Relaxed structures: Zn2TiO4

In Zn2TiO4, one Zn atom in 8 (4-fold site) was replaced by P, Mn or Fe. All runs used one cell of 28 atoms, in which the atoms and the lattice relaxed.

P substituting for Zn (4-fold site) in Zn2TiO4 (P4322), 1 in 8, spin-polarized, relaxed in HSE06:
{"group": "C2", "cell": {"a": 8.419, "b": 8.621, "c": 8.595, "beta": 91.98}, "sites": [["O", "4c", 0.108, 0.6176, 0.394], ["O", "4c", 0.1141, 0.8844, 0.0985], ["O", "4c", 0.1161, 0.8461, 0.6301], ["O", "4c", 0.1175, 0.3829, 0.1129], ["O", "4c", 0.1228, 0.154, 0.8767], ["O", "4c", 0.1352, 0.3825, 0.6409], ["O", "4c", 0.1395, 0.1142, 0.3797], ["O", "4c", 0.1495, 0.5931, 0.8416], ["P", "2a", 0, 0.7793, 0], ["Ti", "4c", 0.1096, 0.3756, 0.8782], ["Ti", "4c", 0.1344, 0.6216, 0.6238], ["Zn", "2b", 0, 0.2516, 0.5], ["Zn", "4c", 0.1171, 0.1295, 0.1295], ["Zn", "4c", 0.1264, 0.874, 0.3911], ["Zn", "4c", 0.2431, 0.0091, 0.7453]]}

P substituting for Zn (4-fold site) in Zn2TiO4 (P4322), 1 in 8, spin-polarized, relaxed in PBEsol:
{"group": "C2", "cell": {"a": 8.367, "b": 8.607, "c": 8.539, "beta": 91.97}, "sites": [["O", "4c", 0.1097, 0.6171, 0.3924], ["O", "4c", 0.1154, 0.8486, 0.6307], ["O", "4c", 0.116, 0.3829, 0.1129], ["O", "4c", 0.119, 0.8836, 0.0975], ["O", "4c", 0.1247, 0.1523, 0.8778], ["O", "4c", 0.1346, 0.3812, 0.6407], ["O", "4c", 0.1373, 0.1146, 0.3771], ["O", "4c", 0.1471, 0.5946, 0.8449], ["P", "2a", 0, 0.7754, 0], ["Ti", "4c", 0.1122, 0.3751, 0.8756], ["Ti", "4c", 0.1329, 0.6239, 0.6234], ["Zn", "2b", 0, 0.2495, 0.5], ["Zn", "4c", 0.1166, 0.1294, 0.1293], ["Zn", "4c", 0.1267, 0.876, 0.3901], ["Zn", "4c", 0.2431, 0.0083, 0.7468]]}

P substituting for Zn (4-fold site) in Zn2TiO4 (P4322), 1 in 8, spin-polarized, relaxed in r2SCAN:
{"group": "C2", "cell": {"a": 8.404, "b": 8.614, "c": 8.575, "beta": 92.04}, "sites": [["O", "4c", 0.1086, 0.6184, 0.3923], ["O", "4c", 0.1144, 0.8839, 0.1], ["O", "4c", 0.1166, 0.848, 0.6295], ["O", "4c", 0.1176, 0.3821, 0.1136], ["O", "4c", 0.124, 0.1521, 0.8774], ["O", "4c", 0.1359, 0.3817, 0.6397], ["O", "4c", 0.137, 0.1142, 0.3788], ["O", "4c", 0.1504, 0.5936, 0.8428], ["P", "2a", 0, 0.778, 0], ["Ti", "4c", 0.1112, 0.3751, 0.8767], ["Ti", "4c", 0.1353, 0.6229, 0.623], ["Zn", "2b", 0, 0.2514, 0.5], ["Zn", "4c", 0.1161, 0.1298, 0.1295], ["Zn", "4c", 0.1255, 0.8746, 0.3892], ["Zn", "4c", 0.2436, 0.0089, 0.7457]]}

Mn substituting for Zn (4-fold site) in Zn2TiO4 (P4322), 1 in 8, spin-polarized, relaxed in HSE06:
{"group": "C2", "cell": {"a": 8.528, "b": 8.512, "c": 8.426, "beta": 90.14}, "sites": [["Mn", "2b", 0, 0.2515, 0.5], ["O", "4c", 0.1089, 0.3756, 0.1072], ["O", "4c", 0.1096, 0.6243, 0.394], ["O", "4c", 0.1196, 0.1473, 0.8738], ["O", "4c", 0.1201, 0.8537, 0.6258], ["O", "4c", 0.1234, 0.6099, 0.8582], ["O", "4c", 0.1262, 0.393, 0.647], ["O", "4c", 0.1469, 0.8806, 0.1226], ["O", "4c", 0.1498, 0.1164, 0.3717], ["Ti", "4c", 0.1295, 0.6304, 0.6274], ["Ti", "4c", 0.1312, 0.3705, 0.8765], ["Zn", "2a", 0, 0.7477, 0], ["Zn", "4c", 0.1218, 0.876, 0.3736], ["Zn", "4c", 0.1225, 0.1221, 0.1233], ["Zn", "4c", 0.2469, 0.5006, 0.2498]]}

Mn substituting for Zn (4-fold site) in Zn2TiO4 (P4322), 1 in 8, spin-polarized, relaxed in PBEsol:
{"group": "C2", "cell": {"a": 8.491, "b": 8.485, "c": 8.371, "beta": 90.11}, "sites": [["Mn", "2b", 0, 0.2515, 0.5], ["O", "4c", 0.1097, 0.6245, 0.3917], ["O", "4c", 0.1098, 0.3758, 0.1086], ["O", "4c", 0.1194, 0.145, 0.8741], ["O", "4c", 0.121, 0.8557, 0.6246], ["O", "4c", 0.1239, 0.6104, 0.8594], ["O", "4c", 0.1242, 0.3914, 0.6432], ["O", "4c", 0.1449, 0.8799, 0.1246], ["O", "4c", 0.1461, 0.1179, 0.3736], ["Ti", "4c", 0.1301, 0.3704, 0.8753], ["Ti", "4c", 0.1304, 0.6306, 0.626], ["Zn", "2a", 0, 0.748, 0], ["Zn", "4c", 0.1207, 0.8764, 0.3734], ["Zn", "4c", 0.1229, 0.1216, 0.1228], ["Zn", "4c", 0.2474, 0.5007, 0.25]]}

Mn substituting for Zn (4-fold site) in Zn2TiO4 (P4322), 1 in 8, spin-polarized, relaxed in r2SCAN:
{"group": "C2", "cell": {"a": 8.517, "b": 8.503, "c": 8.403, "beta": 90.13}, "sites": [["Mn", "2b", 0, 0.2515, 0.5], ["O", "4c", 0.1096, 0.375, 0.1086], ["O", "4c", 0.1101, 0.625, 0.3924], ["O", "4c", 0.1197, 0.1452, 0.8744], ["O", "4c", 0.1205, 0.8557, 0.625], ["O", "4c", 0.1242, 0.6105, 0.8596], ["O", "4c", 0.1264, 0.3921, 0.645], ["O", "4c", 0.1449, 0.8802, 0.1237], ["O", "4c", 0.1474, 0.1169, 0.3716], ["Ti", "4c", 0.1302, 0.631, 0.627], ["Ti", "4c", 0.1314, 0.3701, 0.8763], ["Zn", "2a", 0, 0.7476, 0], ["Zn", "4c", 0.121, 0.8766, 0.3735], ["Zn", "4c", 0.1221, 0.1214, 0.123], ["Zn", "4c", 0.2469, 0.5007, 0.2498]]}

Fe substituting for Zn (4-fold site) in Zn2TiO4 (P4322), 1 in 8, spin-polarized, relaxed in HSE06:
{"group": "C2", "cell": {"a": 8.495, "b": 8.541, "c": 8.384, "beta": 90.07}, "sites": [["Fe", "2b", 0, 0.2529, 0.5], ["O", "4c", 0.109, 0.3755, 0.1072], ["O", "4c", 0.1093, 0.6253, 0.3929], ["O", "4c", 0.1196, 0.1477, 0.8733], ["O", "4c", 0.121, 0.8529, 0.6262], ["O", "4c", 0.1243, 0.3937, 0.6438], ["O", "4c", 0.125, 0.6093, 0.858], ["O", "4c", 0.1466, 0.8803, 0.1236], ["O", "4c", 0.1469, 0.1163, 0.3754], ["Ti", "4c", 0.1303, 0.3701, 0.8751], ["Ti", "4c", 0.1312, 0.6307, 0.6257], ["Zn", "2a", 0, 0.7469, 0], ["Zn", "4c", 0.1216, 0.8762, 0.3742], ["Zn", "4c", 0.1223, 0.1217, 0.1241], ["Zn", "4c", 0.247, 0.5006, 0.2498]]}

Fe substituting for Zn (4-fold site) in Zn2TiO4 (P4322), 1 in 8, spin-polarized, relaxed in PBEsol:
{"group": "C2", "cell": {"a": 8.467, "b": 8.489, "c": 8.339, "beta": 90.03}, "sites": [["Fe", "2b", 0, 0.254, 0.5], ["O", "4c", 0.1091, 0.6251, 0.3906], ["O", "4c", 0.1098, 0.3756, 0.1083], ["O", "4c", 0.1192, 0.1444, 0.8742], ["O", "4c", 0.1213, 0.8559, 0.6244], ["O", "4c", 0.1233, 0.39, 0.6392], ["O", "4c", 0.1254, 0.6092, 0.8588], ["O", "4c", 0.1431, 0.1209, 0.3772], ["O", "4c", 0.1449, 0.8793, 0.1258], ["Ti", "4c", 0.1291, 0.3693, 0.8742], ["Ti", "4c", 0.131, 0.6304, 0.6244], ["Zn", "2a", 0, 0.7471, 0], ["Zn", "4c", 0.12, 0.878, 0.3743], ["Zn", "4c", 0.1229, 0.121, 0.1237], ["Zn", "4c", 0.2475, 0.5003, 0.2502]]}

Fe substituting for Zn (4-fold site) in Zn2TiO4 (P4322), 1 in 8, spin-polarized, relaxed in r2SCAN:
{"group": "C2", "cell": {"a": 8.476, "b": 8.541, "c": 8.351, "beta": 90.06}, "sites": [["Fe", "2b", 0, 0.2532, 0.5], ["O", "4c", 0.1095, 0.6266, 0.3908], ["O", "4c", 0.1096, 0.3747, 0.1086], ["O", "4c", 0.1197, 0.1454, 0.874], ["O", "4c", 0.1217, 0.8551, 0.6253], ["O", "4c", 0.1238, 0.3926, 0.6406], ["O", "4c", 0.1263, 0.6096, 0.8597], ["O", "4c", 0.1439, 0.1171, 0.3765], ["O", "4c", 0.1447, 0.8798, 0.125], ["Ti", "4c", 0.1301, 0.369, 0.8745], ["Ti", "4c", 0.1309, 0.6315, 0.626], ["Zn", "2a", 0, 0.7469, 0], ["Zn", "4c", 0.1208, 0.8773, 0.3746], ["Zn", "4c", 0.122, 0.1206, 0.1242], ["Zn", "4c", 0.2468, 0.5007, 0.25]]}
